Crystal record: CdHg3I8 (P-42m)

The starting structure is that of HgI2 (P4_2/nmc), with 1/4 of the Hg replaced by Cd in one ordered arrangement.

VASP relaxed the cell in PBE+D3(BJ), with PBE PAW potentials (Cd, I, Hg), a 450 eV cutoff, Gaussian smearing of 0.02 eV. That geometry also served for the hybrid HSE06@PBE (GPAW). A copy was also relaxed with the machine-learned potential PET-OMat-S+D3(BJ).

Computing times, on virtual CPUs of a shared server
Method | k-points | One run
PBE+D3(BJ) (VASP) | 4×4×2 | not given
r2SCAN+D3(BJ) (VASP) | 4×4×2 | not given
HSE06@PBE (GPAW) | 2×2×1 | 1.8 min on 4 CPUs
PET-OMat-S+D3(BJ) | n/a | under 1 s on 1 CPU
One run is the wall time to compute the 12-atom cell from scratch, at fixed geometry with those k-points, plus any analysis of its bands, orbitals and charges, which differs between methods.

Spin-orbit coupling is left out of the properties listed below, though the crystal holds Hg and I. The formation energy's elemental references include the I2 molecule.

The crystal is tetragonal (P-42m). Its primitive cell in fractional coordinates:
a, b, c = 6.231, 6.231, 12.43 Å; α, β, γ = 90°, 90°, 90°
Cd 0 0 0
I 0.2482 0.7518 0.1427
I 0.2499 0.7501 0.6438
I 0.7501 0.7501 0.3562
I 0.7518 0.7518 0.8573
I 0.7518 0.2482 0.1427
I 0.7501 0.2499 0.6438
I 0.2499 0.2499 0.3562
I 0.2482 0.2482 0.8573
Hg 0 0.5 0.5
Hg 0.5 0 0.5
Hg 0.5 0.5 0

Method | Band gap (eV) | Formation energy (eV/atom) | Volume per atom (Å³) | Bulk modulus (GPa)
PBE+D3(BJ) | 1.23 | −0.630 | 40.22 | n/a
HSE06@PBE | 2.14 | n/a | n/a | n/a
PET-OMat-S+D3(BJ) | n/a | −0.635 | 40.16 | 14

In PBE+D3(BJ) the gap is direct; the valence edge is mainly I p; the conduction edge is mainly Hg s and I p.

At 0 K, PET-OMat-S+D3(BJ) finds no imaginary vibration in a supercell of 48 atoms.